Relaxed structures: WMo3S8

The amount of Cl in WMo3S8 was varied, by putting it in place of one S atom (site 6 of 6) in cells of 36 and 12 atoms. In each cell the atoms and the lattice relaxed.

WMo3S8 (Cm), relaxed in PBE+D3(BJ) (GPAW):
{"group": "Cm", "cell": {"a": 10.925, "b": 6.308, "c": 6.266, "beta": 106.89}, "sites": [["Mo", "2a", 0.0003, 0.5, 0.9993], ["Mo", "4b", 0.2497, 0.2507, 0.9993], ["S", "2a", 0.123, 0, 0.7382], ["S", "2a", 0.1231, 0.5, 0.7382], ["S", "2a", 0.21, 0, 0.2604], ["S", "2a", 0.2101, 0.5, 0.2607], ["S", "4b", 0.373, 0.2501, 0.7382], ["S", "4b", 0.4601, 0.25, 0.2606], ["W", "2a", 0.4999, 0.5, 0.9992]]}

Cl substituting for S (site 6 of 6) in WMo3S8 (Cm), 4.17% Cl, spin-polarized, relaxed in PBE+D3(BJ) (GPAW):
36
Lattice="3.6439 -3.1578 6.0175 -1.8118 6.2965 6.002 -7.2649 -3.1563 6.0054" pbc="T T T"
S -2.728 -1.581 4.435
Cl -0.005 -0.013 4.352
S -2.728 1.57 4.431
Mo -1.792 -3.141 6.013
Mo -4.543 -1.574 6.004
Mo 0.924 -1.622 6.013
W -1.834 -0.003 6.006
Mo -1.795 3.132 6.007
S 0.011 -0.005 7.544
S -5.447 -3.155 7.576
S 0.018 -3.158 7.597
S -2.723 -1.565 7.58
S 2.726 -1.591 7.585
S -5.46 -0.003 7.575
S -2.722 1.558 7.58
S 0.015 3.148 7.592
S -2.718 4.714 7.569
S -4.524 -4.754 10.447
S -4.525 -1.575 10.447
S -7.256 0.003 10.427
S -1.799 -0.012 10.448
S 0.932 1.549 10.449
S -4.522 1.572 10.45
S -7.254 3.137 10.438
S -1.798 3.123 10.431
S -1.817 -3.162 10.454
Mo -3.636 -3.165 12.022
Mo -0.897 -1.592 12.02
Mo -6.346 -1.546 12.015
W -3.617 -0.009 12.015
Mo -6.354 1.558 12.01
Mo -0.896 1.567 12.016
W -9.074 3.135 12.001
S -4.539 -1.575 13.591
S -1.804 -0.011 13.591
S -4.528 1.573 13.581

Cl substituting for S (site 6 of 6) in WMo3S8 (Cm), 12.5% Cl, relaxed in PBE+D3(BJ) (GPAW):
12
Lattice="-1.7999 0 6.0578 5.4417 -3.1528 0.0121 5.4417 3.1528 0.0121" pbc="T T T"
Mo 8.163 -1.547 0.032
Mo 5.452 0 0.026
W 10.873 0 0.026
Mo 8.163 1.547 0.032
S 4.53 -1.592 1.591
S 1.819 0 1.56
S 7.272 0 1.617
S 4.53 1.592 1.591
Cl -0.005 0 4.364
S 2.74 -1.574 4.502
S 5.451 0 4.495
S 2.74 1.574 4.502
